Relaxed structures: MoCr5AlGa

Biaxial strain was applied to MoCr5AlGa in the (001) plane. Positive strain is tensile. Indices refer to the conventional cell of the ordered crystal (Pmm2). On the tetragonal axes of the simpler crystal in which Al and Ga aren't told apart, (001) is of the type {001}. The atoms and the rest of the lattice relaxed, so that the only stress is the imposed one.

MoCr5AlGa (Pmm2), relaxed in r2SCAN (VASP):
{"group": "Pmm2", "cell": {"a": 4.614, "b": 4.618, "c": 4.656}, "sites": [["Al", "1c", 0.5, 0, 0.2645], ["Cr", "1a", 0, 0, 0.5], ["Cr", "2f", 0.2571, 0.5, 0.2442], ["Cr", "2h", 0.5, 0.2543, 0.7559], ["Ga", "1b", 0, 0.5, 0.7347], ["Mo", "1a", 0, 0, 0.0007]]}

MoCr5AlGa (Pmm2), relaxed in PBEsol (VASP):
{"group": "Pmm2", "cell": {"a": 4.601, "b": 4.603, "c": 4.638}, "sites": [["Al", "1c", 0.5, 0, 0.2634], ["Cr", "1a", 0, 0, 0.5], ["Cr", "2f", 0.2539, 0.5, 0.245], ["Cr", "2h", 0.5, 0.2529, 0.7551], ["Ga", "1b", 0, 0.5, 0.7358], ["Mo", "1a", 0, 0, 0.0005]]}

MoCr5AlGa (Pmm2), -2.4% biaxial strain in the (001) plane, relaxed in r2SCAN (VASP):
{"group": "Pmm2", "cell": {"a": 4.504, "b": 4.507, "c": 4.732}, "sites": [["Al", "1c", 0.5, 0, 0.2668], ["Cr", "1a", 0, 0, 0.5], ["Cr", "2f", 0.2529, 0.5, 0.2441], ["Cr", "2h", 0.5, 0.2489, 0.7558], ["Ga", "1b", 0, 0.5, 0.7322], ["Mo", "1a", 0, 0, 0.001]]}

MoCr5AlGa (Pmm2), -2.4% biaxial strain in the (001) plane, relaxed in PBEsol (VASP):
{"group": "Pmm2", "cell": {"a": 4.491, "b": 4.493, "c": 4.711}, "sites": [["Al", "1c", 0.5, 0, 0.2658], ["Cr", "1a", 0, 0, 0.5001], ["Cr", "2f", 0.251, 0.5, 0.245], ["Cr", "2h", 0.5, 0.2496, 0.7551], ["Ga", "1b", 0, 0.5, 0.7333], ["Mo", "1a", 0, 0, 0.0007]]}

MoCr5AlGa (Pmm2), -1.2% biaxial strain in the (001) plane, relaxed in r2SCAN (VASP):
{"group": "Pmm2", "cell": {"a": 4.559, "b": 4.563, "c": 4.693}, "sites": [["Al", "1c", 0.5, 0, 0.2656], ["Cr", "1a", 0, 0, 0.5], ["Cr", "2f", 0.2547, 0.5, 0.2442], ["Cr", "2h", 0.5, 0.2514, 0.7559], ["Ga", "1b", 0, 0.5, 0.7335], ["Mo", "1a", 0, 0, 0.0009]]}

MoCr5AlGa (Pmm2), -1.2% biaxial strain in the (001) plane, relaxed in PBEsol (VASP):
{"group": "Pmm2", "cell": {"a": 4.546, "b": 4.548, "c": 4.673}, "sites": [["Al", "1c", 0.5, 0, 0.2645], ["Cr", "1a", 0, 0, 0.5], ["Cr", "2f", 0.2524, 0.5, 0.245], ["Cr", "2h", 0.5, 0.2511, 0.7551], ["Ga", "1b", 0, 0.5, 0.7347], ["Mo", "1a", 0, 0, 0.0006]]}

MoCr5AlGa (Pmm2), +1.2% biaxial strain in the (001) plane, relaxed in r2SCAN (VASP):
{"group": "Pmm2", "cell": {"a": 4.67, "b": 4.674, "c": 4.622}, "sites": [["Al", "1c", 0.5, 0, 0.2638], ["Cr", "1a", 0, 0, 0.5], ["Cr", "2f", 0.2602, 0.5, 0.244], ["Cr", "2h", 0.5, 0.2576, 0.7562], ["Ga", "1b", 0, 0.5, 0.7354], ["Mo", "1a", 0, 0, 0.0006]]}

MoCr5AlGa (Pmm2), +1.2% biaxial strain in the (001) plane, relaxed in PBEsol (VASP):
{"group": "Pmm2", "cell": {"a": 4.657, "b": 4.658, "c": 4.605}, "sites": [["Al", "1c", 0.5, 0, 0.2625], ["Cr", "1a", 0, 0, 0.4999], ["Cr", "2f", 0.2558, 0.5, 0.2449], ["Cr", "2h", 0.5, 0.2552, 0.7552], ["Ga", "1b", 0, 0.5, 0.7367], ["Mo", "1a", 0, 0, 0.0004]]}

MoCr5AlGa (Pmm2), +2.4% biaxial strain in the (001) plane, relaxed in r2SCAN (VASP) (doubtful):
{"group": "Pmm2", "cell": {"a": 4.725, "b": 4.729, "c": 4.59}, "sites": [["Al", "1c", 0.5, 0, 0.2628], ["Cr", "1a", 0, 0, 0.4997], ["Cr", "2f", 0.264, 0.5, 0.2441], ["Cr", "2h", 0.5, 0.2612, 0.7561], ["Ga", "1b", 0, 0.5, 0.7365], ["Mo", "1a", 0, 0, 0.0007]]}

MoCr5AlGa (Pmm2), +2.4% biaxial strain in the (001) plane, relaxed in PBEsol (VASP):
{"group": "Pmm2", "cell": {"a": 4.712, "b": 4.714, "c": 4.576}, "sites": [["Al", "1c", 0.5, 0, 0.2617], ["Cr", "1a", 0, 0, 0.4999], ["Cr", "2f", 0.258, 0.5, 0.2449], ["Cr", "2h", 0.5, 0.2579, 0.7553], ["Ga", "1b", 0, 0.5, 0.7376], ["Mo", "1a", 0, 0, 0.0003]]}

MoCr5AlGa (Pmm2), +2.4% biaxial strain in the (001) plane, other dimensions held, relaxed in r2SCAN (VASP):
{"group": "Pmm2", "cell": {"a": 4.725, "b": 4.729, "c": 4.655}, "sites": [["Al", "1c", 0.5, 0, 0.2639], ["Cr", "1a", 0, 0, 0.4998], ["Cr", "2f", 0.2635, 0.5, 0.2431], ["Cr", "2h", 0.5, 0.2599, 0.757], ["Ga", "1b", 0, 0.5, 0.7352], ["Mo", "1a", 0, 0, 0.0006]]}

MoCr5AlGa (Pmm2), +2.4% biaxial strain in the (001) plane, other dimensions held, relaxed in PBEsol (VASP):
{"group": "Pmm2", "cell": {"a": 4.712, "b": 4.714, "c": 4.638}, "sites": [["Al", "1c", 0.5, 0, 0.2626], ["Cr", "1a", 0, 0, 0.4999], ["Cr", "2f", 0.257, 0.5, 0.2443], ["Cr", "2h", 0.5, 0.2565, 0.756], ["Ga", "1b", 0, 0.5, 0.7367], ["Mo", "1a", 0, 0, 0.0003]]}
